Relaxed structures: Hf2PTe2

In Hf2PTe2, a fraction x of the P atoms was replaced by As. Every composition used one cell of 10 atoms with 2 of these sites, and the atoms and the lattice relaxed.

Hf2PTe2 (C2/m), relaxed in r2SCAN+D3(BJ) (our DFT code):
{"group": "C2/m", "cell": {"a": 6.573, "b": 3.798, "c": 10.111, "beta": 102.59}, "sites": [["Hf", "4i", 0.1183, 0.5, 0.856], ["P", "2a", 0, 0, 0], ["Te", "4i", 0.2223, 0, 0.6685]]}

Hf2PTe2 (C2/m), relaxed in rVV10 (our DFT code):
{"group": "C2/m", "cell": {"a": 6.664, "b": 3.849, "c": 10.151, "beta": 102.66}, "sites": [["Hf", "4i", 0.1186, 0.5, 0.8558], ["P", "2a", 0, 0, 0], ["Te", "4i", 0.2217, 0, 0.6656]]}

Hf2PTe2 (C2/m), relaxed in HSE06+D3(BJ) (our DFT code):
{"group": "C2/m", "cell": {"a": 6.47, "b": 3.738, "c": 9.73, "beta": 102.8}, "sites": [["Hf", "4i", 0.1169, 0.5, 0.8504], ["P", "2a", 0, 0, 0], ["Te", "4i", 0.2183, 0, 0.6552]]}

Hf4AsPTe4 (C2/m), relaxed in rVV10 (our DFT code):
{"group": "C2/m", "cell": {"a": 19.969, "b": 3.886, "c": 6.741, "beta": 96.39}, "sites": [["As", "2a", 0, 0, 0], ["Hf", "4i", 0.0732, 0, 0.6821], ["Hf", "4i", 0.0752, 0.5, 0.2013], ["P", "2d", 0, 0.5, 0.5], ["Te", "4i", 0.1662, 0.5, 0.8888], ["Te", "4i", 0.1694, 0, 0.3897]]}

Hf4AsPTe4 (C2/m), relaxed in BEEF-vdW (VASP):
{"group": "C2/m", "cell": {"a": 20.468, "b": 3.858, "c": 6.694, "beta": 96.16}, "sites": [["As", "2a", 0, 0, 0], ["Hf", "4i", 0.0707, 0, 0.681], ["Hf", "4i", 0.0727, 0.5, 0.2003], ["P", "2d", 0, 0.5, 0.5], ["Te", "4i", 0.1613, 0.5, 0.8871], ["Te", "4i", 0.1645, 0, 0.3884]]}

Hf4AsPTe4 (C2/m), relaxed in HSE06+D3(BJ) (our DFT code):
{"group": "C2/m", "cell": {"a": 19.153, "b": 3.77, "c": 6.538, "beta": 96.44}, "sites": [["As", "2a", 0, 0, 0], ["Hf", "4i", 0.0757, 0, 0.6842], ["Hf", "4i", 0.0776, 0.5, 0.2004], ["P", "2d", 0, 0.5, 0.5], ["Te", "4i", 0.1714, 0.5, 0.8904], ["Te", "4i", 0.1742, 0, 0.391]]}

Hf2AsTe2 (C2/m), relaxed in r2SCAN+D3(BJ) (our DFT code):
{"group": "C2/m", "cell": {"a": 6.695, "b": 3.871, "c": 10.162, "beta": 102.67}, "sites": [["As", "2a", 0, 0, 0], ["Hf", "4i", 0.116, 0.5, 0.8484], ["Te", "4i", 0.2221, 0, 0.6663]]}

Hf2AsTe2 (C2/m), relaxed in rVV10 (our DFT code):
{"group": "C2/m", "cell": {"a": 6.797, "b": 3.93, "c": 10.209, "beta": 102.78}, "sites": [["As", "2a", 0, 0, 0], ["Hf", "4i", 0.1157, 0.5, 0.8471], ["Te", "4i", 0.2211, 0, 0.6631]]}

Hf2AsTe2 (C2/m), relaxed in BEEF-vdW (VASP):
{"group": "C2/m", "cell": {"a": 6.749, "b": 3.903, "c": 10.448, "beta": 102.44}, "sites": [["As", "2a", 0, 0, 0], ["Hf", "4i", 0.1171, 0.5, 0.852], ["Te", "4i", 0.224, 0, 0.6726]]}
